Relaxed structures: Hf2AlGe4

In Hf2AlGe4, one Hf atom in 8 was replaced by Mn, Mo or W. All runs used one cell of 28 atoms, in which the atoms and the lattice relaxed.

Mn substituting for Hf in Hf2AlGe4 (P-4m2), 1 in 8, spin-polarized, relaxed in r2SCAN:
28
Lattice="0 7.4391 0 -7.5182 0 0 3.7591 3.7195 9.2495" pbc="T T T"
Al -3.759 0.223 0.012
Al -3.759 3.497 0.012
Ge -5.679 3.668 1.669
Ge -1.84 3.668 1.669
Ge -5.679 7.491 1.669
Ge -1.84 7.491 1.669
Hf -3.759 1.86 2.495
Hf -3.759 5.579 2.46
Hf 0 5.579 2.454
Mn 0 1.86 2.555
Ge -1.874 1.86 4.614
Ge 1.874 1.86 4.614
Ge -3.759 3.734 4.623
Ge 0 3.71 4.608
Ge -5.629 5.579 4.598
Ge -1.889 5.579 4.598
Ge -3.759 7.424 4.623
Ge 0 7.449 4.608
Hf -1.877 3.695 6.772
Hf 1.877 3.695 6.772
Hf -1.877 7.464 6.772
Hf 1.877 7.464 6.772
Ge 0 5.579 7.38
Ge -3.759 5.579 7.507
Ge -3.759 9.299 7.641
Ge 0 9.299 7.84
Al -3.759 3.783 9.243
Al -3.759 7.375 9.243

Mn substituting for Hf in Hf2AlGe4 (P-4m2), 1 in 8, spin-polarized, relaxed in PBEsol:
28
Lattice="0 7.4048 0 -7.4773 0 0 3.7387 3.7024 9.0547" pbc="T T T"
Al 0 0.21 0.005
Al -3.739 0.312 0.015
Al -3.739 3.39 0.015
Al 0 3.492 0.005
Ge -5.668 3.615 1.697
Ge -1.809 3.615 1.697
Ge -5.668 7.492 1.697
Ge -1.809 7.492 1.697
Hf 0 5.554 2.349
Hf -3.739 1.851 2.446
Hf -3.739 5.554 2.368
Mn 0 1.851 2.53
Ge -1.845 1.851 4.499
Ge 1.845 1.851 4.499
Ge -3.739 3.716 4.52
Ge 0 3.684 4.475
Ge -5.602 5.554 4.471
Ge -1.876 5.554 4.471
Ge -3.739 7.392 4.52
Ge 0 7.424 4.475
Hf -1.864 3.654 6.642
Hf 1.864 3.654 6.642
Hf -1.864 7.453 6.642
Hf 1.864 7.453 6.642
Ge 0 5.554 7.088
Ge -3.739 5.554 7.185
Ge -3.739 9.256 7.583
Ge 0 9.256 7.784

Mo substituting for Hf in Hf2AlGe4 (P-4m2), 1 in 8, relaxed in r2SCAN:
28
Lattice="0 7.4145 0 -7.4823 0 0 3.7412 3.7073 9.2409" pbc="T T T"
Al -3.741 0.219 0.021
Al 0 0.187 -0.001
Al -3.741 3.488 0.021
Al 0 3.52 -0.001
Ge -5.661 3.647 1.671
Ge -1.822 3.647 1.671
Ge -5.661 7.474 1.671
Ge -1.822 7.474 1.671
Hf 0 5.561 2.426
Hf -3.741 1.854 2.497
Hf -3.741 5.561 2.452
Mo 0 1.854 2.585
Ge -1.847 1.854 4.606
Ge 1.847 1.854 4.606
Ge -3.741 3.715 4.608
Ge 0 3.689 4.597
Ge -5.612 5.561 4.576
Ge -1.871 5.561 4.576
Ge -3.741 7.407 4.608
Ge 0 7.433 4.597
Hf -1.871 3.672 6.768
Hf 1.871 3.672 6.768
Hf -1.871 7.449 6.768
Hf 1.871 7.449 6.768
Ge -3.741 5.561 7.395
Ge 0 5.561 7.378
Ge -3.741 9.268 7.719
Ge 0 9.268 7.868

Mo substituting for Hf in Hf2AlGe4 (P-4m2), 1 in 8, relaxed in PBEsol:
28
Lattice="0 7.392 0 -7.4656 0 0 3.7328 3.696 9.0956" pbc="T T T"
Al -3.733 0.274 0.01
Al 0 0.261 0.006
Al -3.733 3.422 0.01
Al 0 3.435 0.006
Ge -5.639 3.642 1.675
Ge -1.826 3.642 1.675
Ge -5.639 7.446 1.675
Ge -1.826 7.446 1.675
Hf -3.733 5.544 2.392
Hf 0 5.544 2.367
Hf -3.733 1.848 2.458
Mo 0 1.848 2.522
Ge -1.843 1.848 4.538
Ge 1.843 1.848 4.538
Ge -3.733 3.703 4.541
Ge 0 3.679 4.522
Ge -5.6 5.544 4.497
Ge -1.866 5.544 4.497
Ge -3.733 7.385 4.541
Ge 0 7.409 4.522
Hf -1.865 3.648 6.678
Hf 1.865 3.648 6.678
Hf -1.865 7.44 6.678
Hf 1.865 7.44 6.678
Ge -3.733 5.544 7.179
Ge 0 5.544 7.159
Ge -3.733 9.24 7.656
Ge 0 9.24 7.773

W substituting for Hf in Hf2AlGe4 (P-4m2), 1 in 8, relaxed in r2SCAN:
28
Lattice="0 7.4173 0 -7.4759 0 0 3.7379 3.7086 9.2375" pbc="T T T"
Al -3.738 0.222 0.022
Al 0 0.207 0
Al -3.738 3.486 0.022
Al 0 3.501 0
Ge -5.658 3.648 1.671
Ge -1.818 3.648 1.671
Ge -5.658 7.478 1.671
Ge -1.818 7.478 1.671
Hf -3.738 5.563 2.449
Hf 0 5.563 2.423
Hf -3.738 1.854 2.496
W 0 1.854 2.581
Ge -1.848 1.854 4.607
Ge 1.848 1.854 4.607
Ge -3.738 3.717 4.605
Ge 0 3.69 4.595
Ge -5.607 5.563 4.572
Ge -1.869 5.563 4.572
Ge -3.738 7.409 4.605
Ge 0 7.436 4.595
Hf -1.869 3.672 6.765
Hf 1.869 3.672 6.765
Hf -1.869 7.454 6.765
Hf 1.869 7.454 6.765
Ge -3.738 5.563 7.377
Ge 0 5.563 7.374
Ge -3.738 9.272 7.733
Ge 0 9.272 7.872

W substituting for Hf in Hf2AlGe4 (P-4m2), 1 in 8, relaxed in PBEsol:
28
Lattice="0 7.3969 0 -7.4601 0 0 3.7301 3.6984 9.0949" pbc="T T T"
Al -3.73 0.274 0.01
Al 0 0.27 0.004
Al -3.73 3.425 0.01
Al 0 3.429 0.004
Ge -5.636 3.645 1.675
Ge -1.824 3.645 1.675
Ge -5.636 7.451 1.675
Ge -1.824 7.451 1.675
Hf -3.73 5.548 2.391
Hf 0 5.548 2.367
Hf -3.73 1.849 2.458
W 0 1.849 2.519
Ge -1.845 1.849 4.541
Ge 1.845 1.849 4.541
Ge -3.73 3.707 4.539
Ge 0 3.682 4.524
Ge -5.596 5.548 4.496
Ge -1.864 5.548 4.496
Ge -3.73 7.388 4.539
Ge 0 7.413 4.524
Hf -1.864 3.649 6.677
Hf 1.864 3.649 6.677
Hf -1.864 7.446 6.677
Hf 1.864 7.446 6.677
Ge -3.73 5.548 7.17
Ge 0 5.548 7.161
Ge -3.73 9.246 7.661
Ge 0 9.246 7.774
